TbNiO3 (Pnma)

The starting structure is Materials Project mp-755865.

VASP relaxed the atoms and the lattice in PBE+U, with PBE PAW potentials (O, Ni_pv, Tb_3), a 520 eV cutoff, Gaussian smearing of 0.05 eV, U = 6.2 eV on Ni d and 4×3×4 k-points along the computed cell's own vectors. r2SCAN was run once at that geometry, with no U, from the same starting spins. The spins are collinear and spin–orbit coupling is left out, so no moment has an orbital part. An atom's moment is the part within a sphere round it, so the atoms' moments needn't add up to the cell's. In a test, such moments on V to Ni lay typically 0.2 to 0.4 μB from measured ordered moments. In a test, a search of spin orders like the one below ended with antiparallel spins for three in four known antiferromagnets, and with parallel ones for seven in eight ferromagnets.

Computing times, on virtual CPUs of a shared Intel Xeon server
Method | k-points | Work | Runs | Total CPU time
PBE+U (VASP) | 4×3×4 | 1 cell of 20 atoms, relaxed | 12 | 3.7 h
r2SCAN (VASP) | 4×3×4 | 1 cell of 20 atoms, fixed geometry | 1 | 31 min
A total includes any relaxation, mostly from another method's geometry, and further runs for band edges, spin states, other properties or references, whose cells and meshes can differ.

The 4f electrons of Tb are frozen in the core, as in Tb³⁺, so no computed moment includes theirs. By Hund's rules the free ion has 9 μB, from spin and orbit together, and a crystal's field can lower that. In a metal, r2SCAN tends to overstate moments. The PBE+U formation energy is against the pure elements, each relaxed by the same method but with no U on Ni. It includes the fitted corrections of Wang et al. (2021) that the Materials Project uses: −0.687 eV for each O and −2.541 eV for each Ni. In a test on known compounds, such values lay typically 0.05 eV per atom from measured enthalpies, and over 0.18 in one case of ten. It doesn't show whether the crystal is stable against other compounds.

Net spin moment of the 20-atom cell, without the 4f electrons of Tb: PBE+U gives 4.00 μB, r2SCAN gives 3.99 μB
Formation energy: PBE+U gives −2.512 eV/atom
Volume: PBE+U gives 11.04 Å³ per atom

In PBE+U the state given has parallel spins, and no gap or one of under 0.1 eV. Its spins started with sizes of 3 μB on Ni. The crystal was first relaxed from a start with parallel spins, and two other patterns of signs were then tried at that geometry. The first state is the one given. The nearest other had antiparallel spins that cancel, and lay 77 meV per atom of Ni above it. An order that wasn't tried may lie lower. The relaxation kept the symmetry of the atoms and their starting spins. Any distortions of under 0.02 Å were then averaged out.

The crystal is orthorhombic (Pnma). Its 20-atom cell in JSON:
{"lattice_angstrom": [[5.61, 0.0, 0.0], [0.0, 7.5196, 0.0], [0.0, 0.0, 5.2324]], "species": ["O", "O", "O", "O", "O", "O", "O", "O", "O", "O", "O", "O", "Ni", "Ni", "Ni", "Ni", "Tb", "Tb", "Tb", "Tb"], "fractional": [[0.4711, 0.75, 0.1015], [0.1944, 0.4487, 0.197], [0.1944, 0.0513, 0.197], [0.6944, 0.4487, 0.303], [0.6944, 0.0513, 0.303], [0.9711, 0.75, 0.3985], [0.0289, 0.25, 0.6015], [0.3056, 0.9487, 0.697], [0.3056, 0.5513, 0.697], [0.8056, 0.9487, 0.803], [0.8056, 0.5513, 0.803], [0.5289, 0.25, 0.8985], [0.5, 0.0, 0.0], [0.5, 0.5, 0.0], [0.0, 0.0, 0.5], [0.0, 0.5, 0.5], [0.9243, 0.25, 0.0203], [0.4243, 0.25, 0.4797], [0.5757, 0.75, 0.5203], [0.0757, 0.75, 0.9797]]}

Spin moments in μB, without the 4f electrons of Tb, in the same order of atoms:
PBE+U: −0.12 −0.12 −0.12 −0.12 −0.12 −0.12 −0.12 −0.12 −0.12 −0.12 −0.12 −0.12 1.39 1.39 1.39 1.39 0.01 0.01 0.01 0.01
r2SCAN: 0.00 0.00 0.00 0.00 0.00 0.00 0.00 0.00 0.00 0.00 0.00 0.00 1.00 1.00 1.00 1.00 0.01 0.01 0.01 0.01